Relaxed structures: In2AlP2As

Hydrostatic pressure was applied to In2AlP2As. The atoms and the lattice relaxed at each pressure.

In2AlP2As (Cm), relaxed in HSE06:
{"group": "Cm", "cell": {"a": 21.374, "b": 4.12, "c": 7.135, "beta": 109.42}, "sites": [["Al", "2a", 0.17, 0.5, 0.3459], ["Al", "2a", 0.3318, 0, 0.6631], ["As", "2a", 0.1305, 0, 0.1424], ["As", "2a", 0.4565, 0.5, 0.2906], ["In", "2a", 0.002, 0.5, 0.5075], ["In", "2a", 0.1696, 0, 0.8276], ["In", "2a", 0.328, 0.5, 0.1665], ["In", "2a", 0.4985, 0.5, 0.9907], ["P", "2a", 0.1276, 0.5, 0.6147], ["P", "2a", 0.2896, 0.5, 0.4749], ["P", "2a", 0.2947, 0, 0.9448], ["P", "2a", 0.4511, 0, 0.7814]]}

In2AlP2As (Cm), at 0.5 GPa, relaxed in HSE06:
{"group": "Cm", "cell": {"a": 21.325, "b": 4.11, "c": 7.119, "beta": 109.42}, "sites": [["Al", "2a", 0.1682, 0.5, 0.337], ["Al", "2a", 0.33, 0, 0.6542], ["As", "2a", 0.0435, 0, 0.7095], ["As", "2a", 0.3695, 0.5, 0.8576], ["In", "2a", 0.0014, 0, 0.0093], ["In", "2a", 0.1721, 0, 0.8334], ["In", "2a", 0.3304, 0.5, 0.1724], ["In", "2a", 0.498, 0, 0.4924], ["P", "2a", 0.0489, 0.5, 0.2186], ["P", "2a", 0.2052, 0.5, 0.0552], ["P", "2a", 0.2104, 0, 0.5249], ["P", "2a", 0.3724, 0, 0.3854]]}

In2AlP2As (Cm), at 0.5 GPa, relaxed in PBEsol:
{"group": "Cm", "cell": {"a": 21.259, "b": 4.101, "c": 7.091, "beta": 109.45}, "sites": [["Al", "2a", 0.1682, 0.5, 0.3374], ["Al", "2a", 0.3301, 0, 0.6548], ["As", "2a", 0.0436, 0, 0.7097], ["As", "2a", 0.3696, 0.5, 0.858], ["In", "2a", 0.0014, 0, 0.0098], ["In", "2a", 0.1723, 0, 0.8329], ["In", "2a", 0.3303, 0.5, 0.1725], ["In", "2a", 0.4979, 0, 0.4921], ["P", "2a", 0.0489, 0.5, 0.2186], ["P", "2a", 0.205, 0.5, 0.0548], ["P", "2a", 0.2104, 0, 0.5244], ["P", "2a", 0.3724, 0, 0.3852]]}

In2AlP2As (Cm), at 0.5 GPa, relaxed in r2SCAN:
{"group": "Cm", "cell": {"a": 21.337, "b": 4.113, "c": 7.12, "beta": 109.45}, "sites": [["Al", "2a", 0.17, 0.5, 0.3456], ["Al", "2a", 0.3318, 0, 0.6628], ["As", "2a", 0.1306, 0, 0.143], ["As", "2a", 0.4565, 0.5, 0.2904], ["In", "2a", 0.002, 0.5, 0.5077], ["In", "2a", 0.1695, 0, 0.8279], ["In", "2a", 0.328, 0.5, 0.1668], ["In", "2a", 0.4987, 0.5, 0.9907], ["P", "2a", 0.1276, 0.5, 0.6144], ["P", "2a", 0.2895, 0.5, 0.4752], ["P", "2a", 0.2948, 0, 0.9444], ["P", "2a", 0.4509, 0, 0.7811]]}

In2AlP2As (Cm), at 1 GPa, relaxed in HSE06:
{"group": "Cm", "cell": {"a": 21.278, "b": 4.101, "c": 7.103, "beta": 109.42}, "sites": [["Al", "2a", 0.17, 0.5, 0.3457], ["Al", "2a", 0.3318, 0, 0.663], ["As", "2a", 0.1305, 0, 0.1424], ["As", "2a", 0.4564, 0.5, 0.2904], ["In", "2a", 0.002, 0.5, 0.5076], ["In", "2a", 0.1696, 0, 0.8276], ["In", "2a", 0.3279, 0.5, 0.1668], ["In", "2a", 0.4986, 0.5, 0.9906], ["P", "2a", 0.1276, 0.5, 0.6146], ["P", "2a", 0.2896, 0.5, 0.4752], ["P", "2a", 0.2948, 0, 0.9448], ["P", "2a", 0.4511, 0, 0.7814]]}

In2AlP2As (Cm), at 1 GPa, relaxed in PBEsol:
{"group": "Cm", "cell": {"a": 21.21, "b": 4.091, "c": 7.075, "beta": 109.45}, "sites": [["Al", "2a", 0.1682, 0.5, 0.3375], ["Al", "2a", 0.3301, 0, 0.6549], ["As", "2a", 0.0436, 0, 0.7098], ["As", "2a", 0.3695, 0.5, 0.858], ["In", "2a", 0.0014, 0, 0.0098], ["In", "2a", 0.1723, 0, 0.8327], ["In", "2a", 0.3303, 0.5, 0.1725], ["In", "2a", 0.4978, 0, 0.4921], ["P", "2a", 0.0489, 0.5, 0.2186], ["P", "2a", 0.205, 0.5, 0.0547], ["P", "2a", 0.2104, 0, 0.5243], ["P", "2a", 0.3724, 0, 0.3852]]}

In2AlP2As (Cm), at 1 GPa, relaxed in r2SCAN:
{"group": "Cm", "cell": {"a": 21.29, "b": 4.103, "c": 7.104, "beta": 109.45}, "sites": [["Al", "2a", 0.17, 0.5, 0.3455], ["Al", "2a", 0.3318, 0, 0.6628], ["As", "2a", 0.1306, 0, 0.143], ["As", "2a", 0.4565, 0.5, 0.2903], ["In", "2a", 0.0021, 0.5, 0.5077], ["In", "2a", 0.1696, 0, 0.828], ["In", "2a", 0.3279, 0.5, 0.1669], ["In", "2a", 0.4987, 0.5, 0.9906], ["P", "2a", 0.1276, 0.5, 0.6143], ["P", "2a", 0.2895, 0.5, 0.4754], ["P", "2a", 0.2949, 0, 0.9444], ["P", "2a", 0.4509, 0, 0.7811]]}

In2AlP2As (Cm), at 1.5 GPa, relaxed in HSE06:
{"group": "Cm", "cell": {"a": 21.232, "b": 4.092, "c": 7.088, "beta": 109.42}, "sites": [["Al", "2a", 0.17, 0.5, 0.3456], ["Al", "2a", 0.3318, 0, 0.6629], ["As", "2a", 0.1305, 0, 0.1424], ["As", "2a", 0.4564, 0.5, 0.2903], ["In", "2a", 0.002, 0.5, 0.5077], ["In", "2a", 0.1696, 0, 0.8276], ["In", "2a", 0.3278, 0.5, 0.1669], ["In", "2a", 0.4986, 0.5, 0.9906], ["P", "2a", 0.1276, 0.5, 0.6145], ["P", "2a", 0.2896, 0.5, 0.4754], ["P", "2a", 0.2949, 0, 0.9448], ["P", "2a", 0.4511, 0, 0.7813]]}

In2AlP2As (Cm), at 1.5 GPa, relaxed in PBEsol:
{"group": "Cm", "cell": {"a": 21.163, "b": 4.082, "c": 7.059, "beta": 109.46}, "sites": [["Al", "2a", 0.1698, 0.5, 0.345], ["Al", "2a", 0.3318, 0, 0.6624], ["As", "2a", 0.1305, 0, 0.142], ["As", "2a", 0.4563, 0.5, 0.2901], ["In", "2a", 0.0022, 0.5, 0.508], ["In", "2a", 0.1697, 0, 0.8275], ["In", "2a", 0.3276, 0.5, 0.1675], ["In", "2a", 0.4987, 0.5, 0.9902], ["P", "2a", 0.1276, 0.5, 0.6147], ["P", "2a", 0.2896, 0.5, 0.4759], ["P", "2a", 0.2951, 0, 0.9454], ["P", "2a", 0.4511, 0, 0.7813]]}

In2AlP2As (Cm), at 1.5 GPa, relaxed in r2SCAN:
{"group": "Cm", "cell": {"a": 21.244, "b": 4.094, "c": 7.089, "beta": 109.45}, "sites": [["Al", "2a", 0.17, 0.5, 0.3454], ["Al", "2a", 0.3318, 0, 0.6627], ["As", "2a", 0.1306, 0, 0.143], ["As", "2a", 0.4564, 0.5, 0.2902], ["In", "2a", 0.0021, 0.5, 0.5078], ["In", "2a", 0.1696, 0, 0.828], ["In", "2a", 0.3279, 0.5, 0.167], ["In", "2a", 0.4987, 0.5, 0.9906], ["P", "2a", 0.1276, 0.5, 0.6143], ["P", "2a", 0.2895, 0.5, 0.4755], ["P", "2a", 0.2949, 0, 0.9445], ["P", "2a", 0.4509, 0, 0.7811]]}

In2AlP2As (Cm), at 2 GPa, relaxed in HSE06:
{"group": "Cm", "cell": {"a": 21.188, "b": 4.083, "c": 7.073, "beta": 109.43}, "sites": [["Al", "2a", 0.17, 0.5, 0.3455], ["Al", "2a", 0.3318, 0, 0.6628], ["As", "2a", 0.1306, 0, 0.1424], ["As", "2a", 0.4564, 0.5, 0.2902], ["In", "2a", 0.0021, 0.5, 0.5077], ["In", "2a", 0.1696, 0, 0.8276], ["In", "2a", 0.3277, 0.5, 0.167], ["In", "2a", 0.4987, 0.5, 0.9905], ["P", "2a", 0.1276, 0.5, 0.6145], ["P", "2a", 0.2896, 0.5, 0.4755], ["P", "2a", 0.2949, 0, 0.9449], ["P", "2a", 0.451, 0, 0.7813]]}

In2AlP2As (Cm), at 2 GPa, relaxed in PBEsol:
{"group": "Cm", "cell": {"a": 21.117, "b": 4.073, "c": 7.043, "beta": 109.46}, "sites": [["Al", "2a", 0.1698, 0.5, 0.3448], ["Al", "2a", 0.3318, 0, 0.6624], ["As", "2a", 0.1305, 0, 0.142], ["As", "2a", 0.4563, 0.5, 0.29], ["In", "2a", 0.0022, 0.5, 0.508], ["In", "2a", 0.1698, 0, 0.8275], ["In", "2a", 0.3275, 0.5, 0.1676], ["In", "2a", 0.4987, 0.5, 0.9901], ["P", "2a", 0.1276, 0.5, 0.6147], ["P", "2a", 0.2895, 0.5, 0.4761], ["P", "2a", 0.2951, 0, 0.9454], ["P", "2a", 0.4511, 0, 0.7813]]}

In2AlP2As (Cm), at 2 GPa, relaxed in r2SCAN:
{"group": "Cm", "cell": {"a": 21.199, "b": 4.086, "c": 7.074, "beta": 109.46}, "sites": [["Al", "2a", 0.1699, 0.5, 0.3453], ["Al", "2a", 0.3318, 0, 0.6626], ["As", "2a", 0.1307, 0, 0.143], ["As", "2a", 0.4564, 0.5, 0.2901], ["In", "2a", 0.0021, 0.5, 0.5078], ["In", "2a", 0.1696, 0, 0.828], ["In", "2a", 0.3278, 0.5, 0.1672], ["In", "2a", 0.4988, 0.5, 0.9906], ["P", "2a", 0.1276, 0.5, 0.6142], ["P", "2a", 0.2895, 0.5, 0.4757], ["P", "2a", 0.295, 0, 0.9445], ["P", "2a", 0.4508, 0, 0.7811]]}
